Ti2Co3Mg2 (R3m)

This crystal was built from Ti2Co3Al2 (R3m; itself made from Al by substitution) by replacing Al by Mg.

Method
The DFT code relaxed the cell in r2SCAN, with the DFT code's soft PAW datasets, plane waves to 500 eV, Gaussian smearing of 0.1 eV. A copy was also relaxed with PBEsol.

Computing times, on virtual CPUs of a shared AMD EPYC server
Method | k-points | One run
r2SCAN | 15×15×15 | 4 min on 6 CPUs
PBEsol | 15×15×15 | 2.4 min on 6 CPUs
r2SCAN (second run) | 15×15×15 | 5.3 min on 2 CPUs
PBEsol+DMFT (w2dynamics) | 14×14×14 | not given
One run is the wall time to compute the 7-atom cell from scratch, at fixed geometry with those k-points, plus any analysis of its bands, orbitals and charges, which differs between methods. DMFT's k-points and times are for primitive cells, which can have fewer atoms, and one run covers its bands and all the iterations of its loop.

A machine-learned potential finds that this structure, once disturbed, distorts and gains at least 170 meV per atom. r2SCAN tends to overstate a metal's moments. Bulk Ti2Co3Mg2 was computed with parallel spins. At its relaxed geometry under PBEsol, the lower of two antiparallel starts ends within 15 meV per magnetic atom, so the true order is left open. That test may not hold for r2SCAN, which finds much larger moments.

Properties
Property | Method and value
Formation energy (eV/atom) | r2SCAN gives 0.167, PBEsol gives 0.140
Spin moment per atom (μB) | r2SCAN gives 0.55, PBEsol gives 0.24
Volume per atom (Å³) | r2SCAN gives 14.92, PBEsol gives 14.32

It has no band gap in r2SCAN, and the states at the Fermi level are mainly Co d and Ti d. The force field EAM disagrees on the volume per atom, giving 16.01 Å³. Dynamical mean-field theory (PBEsol+DMFT in w2dynamics; U = 7.3 eV and J = 0.88 eV on Co d; U = 3.7 eV and J = 0.57 eV on Ti d) describes the paramagnet at 600 K. Such results depend on U and J. The paramagnet is a Fermi liquid. It has a mass enhancement of 1.8 and unscreened d moments of up to 0.8 μB.

Stability
At 0 K, the machine-learned potential SevenNet-l3i5 finds it unstable, with imaginary vibration in a supercell of 28 atoms (down to 83i cm⁻¹). In r2SCAN it is unstable against its elements.

Structure
data_Ti2Co3Mg2
_symmetry_space_group_name_H-M 'R3m'
_symmetry_Int_Tables_number 160
_cell_length_a 2.854
_cell_length_b 2.854
_cell_length_c 44.396
_cell_angle_alpha 90
_cell_angle_beta 90
_cell_angle_gamma 120
loop_
_atom_site_label
_atom_site_fract_x
_atom_site_fract_y
_atom_site_fract_z
Mg1 0 0 0.1457
Mg2 0 0 0.5747
Ti1 0 0 0.9989
Ti2 0 0 0.42
Co1 0 0 0.7099
Co2 0 0 0.8602
Co3 0 0 0.2905